Crystal record: C4H6Cl10Sn4 (P-1)

This crystal was built from C4H6Cl10Si4 (P-1) by replacing Si by Sn.

How was it computed?
We optimised the atoms and lattice with plane-wave HSE06+D3 in VASP, keeping the symmetry. We then ran G0W0@PBE (VASP) on the result. For comparison we relaxed it with r2SCAN+D3(BJ) (our DFT code).

Computing times, on virtual CPUs of a shared AMD EPYC server
Method | k-points | One run
HSE06+D3 (VASP) | 3×2×2 | not given
r2SCAN+D3(BJ) (our DFT code) | 4×3×3 | 2.2 min on 1 CPU
revTPSS (VASP) | 4×3×3 | not given
MGGAC (VASP) | 4×3×3 | not given
DD-RSH-CAM (VASP) | 2×2×2 | not given
G0W0@PBE (VASP) | 2×2×2 | not given
One run is the wall time to compute the 24-atom cell from scratch, at fixed geometry with those k-points, plus any analysis of its bands, orbitals and charges, which differs between methods. One run of DD-RSH-CAM (VASP) leaves out the run for its permittivity. Semilocal runs correct the energies, forces and stresses of HSE06+D3 (VASP) for a coarse k-mesh, and a single run's time leaves them out.

The G0W0@PBE k-mesh misses a band edge, which was reached by a step of 0.20 eV along the r2SCAN+D3(BJ) bands. The formation energy's elemental references include diamond-cubic C. HSE06+D3 (VASP): In tests on layered crystals, this functional mostly had a layer's own lattice within 1%, but put the layers 2 to 3% too far apart. The HSE06+D3 k-mesh is coarse, which can put its gap about 0.05 eV off.

Where are the atoms?
The crystal is triclinic, P-1 (No. 2), with a = 6.539 Å, b = 8.725 Å, c = 9.657 Å, α = 86.9°, β = 83.8°, γ = 80.5°. Its sites are H 2i (0.316, 0.353, 0.404), 2i (0.131, 0.171, 0.572), 2i (0.110, 0.744, 0.487); C 2i (0.159, 0.332, 0.390), 2i (0.046, 0.277, 0.526); Sn 2i (0.004, 0.448, 0.684), 2i (0.214, 0.149, 0.244); Cl 2i (0.661, 0.502, 0.292), 2i (0.145, 0.633, 0.104), 2i (0.389, 0.207, 0.033), 2i (0.904, 0.070, 0.206), 2i (0.598, 0.072, 0.657).

What does the calculation predict?
Property | Method and value
Band gap (eV) | HSE06+D3 gives 4.10, G0W0@PBE gives 4.98, r2SCAN+D3(BJ) gives 3.16
Formation energy (eV/atom) | r2SCAN+D3(BJ) gives −0.614
Volume per atom (Å³) | HSE06+D3 gives 22.50, r2SCAN+D3(BJ) gives 20.66
Harmonic-mean electron mass (m_e) | r2SCAN+D3(BJ) gives 1.276

What is known of its stability?
At 0 K, rVV10 in our DFT code finds no imaginary vibration at the zone centre.